Crystal record: K3FeAs2O8 (C2/c)

The starting structure is that of Na3FeP2O8 (C2/c), with P replaced by As, and Na replaced by K.

VASP relaxed the atoms and the lattice in PBE+U, with PBE PAW potentials (O, K_sv, Fe_pv, As), a 520 eV cutoff, Gaussian smearing of 0.05 eV, U = 5.3 eV on Fe d and 5×5×2 k-points along the computed cell's own vectors. r2SCAN was run once at that geometry, with no U, from the same starting spins. The spins are collinear and spin–orbit coupling is left out, so no moment has an orbital part. An atom's moment is the part within a sphere round it, so the atoms' moments needn't add up to the cell's. In a test, such moments on V to Ni lay typically 0.2 to 0.4 μB from measured ordered moments. In a test, a search of spin orders like the one below ended with antiparallel spins for three in four known antiferromagnets, and with parallel ones for seven in eight ferromagnets.

Computing times, on virtual CPUs of a shared Intel Xeon server
Method | k-points | Work | Runs | Total CPU time
PBE+U (VASP) | 5×5×2 | 1 cell of 28 atoms, relaxed | 3 | 2.1 h
r2SCAN (VASP) | 5×5×2 | 1 cell of 28 atoms, fixed geometry | 1 | 2.6 h
A total includes any relaxation, mostly from another method's geometry, and further runs for band edges, spin states, other properties or references, whose cells and meshes can differ.

The PBE+U formation energy is against the pure elements, each relaxed by the same method but with no U on Fe. It includes the fitted corrections of Wang et al. (2021) that the Materials Project uses: −0.687 eV for each O and −2.256 eV for each Fe. In a test on known compounds, such values lay typically 0.05 eV per atom from measured enthalpies, and over 0.18 in one case of ten. It doesn't show whether the crystal is stable against other compounds.

Property | Method and value
Net spin moment of the 28-atom cell | PBE+U gives 10.00 μB, r2SCAN gives 10.00 μB
Formation energy | PBE+U gives −1.943 eV/atom
Volume | PBE+U gives 15.20 Å³ per atom

In PBE+U the state given has parallel spins, and a gap at the computed k-points. Its spins started with sizes of 5 μB on Fe. The crystal was first relaxed from a start with parallel spins, and one other pattern of signs was then tried at that geometry. The first state is the one given. The other had antiparallel spins that cancel, and lay within 1 meV per atom of Fe of it, above or below. So small a difference leaves the true order open. The relaxation kept the symmetry of the atoms and their starting spins. Any distortions of under 0.02 Å were then averaged out.

The crystal is monoclinic, C2/c (No. 15), with a = 9.725 Å, b = 5.520 Å, c = 15.856 Å, β = 90.5°. These and the sites are of the conventional cell, and the computed one has 28 atoms.

Element | Site | Position | Spin moment in PBE+U (μB) | Spin moment in r2SCAN (μB)
O | 8f | 0.1524, 0.0714, 0.4161 | 0.08 | 0.10
O | 8f | 0.0926, 0.1981, 0.5957 | 0.08 | 0.10
O | 8f | 0.1043, 0.3129, 0.0320 | 0.07 | 0.09
O | 8f | 0.1585, 0.4144, 0.2017 | 0.02 | 0.03
K | 4e | 0, 0.0317, 1/4 | 0.00 | 0.00
K | 8f | 0.3425, 0.0404, 0.1349 | 0.00 | 0.00
Fe | 4a | 0, 0, 0 | 4.34 | 4.18
As | 8f | 0.3267, 0.0203, 0.3985 | 0.02 | 0.02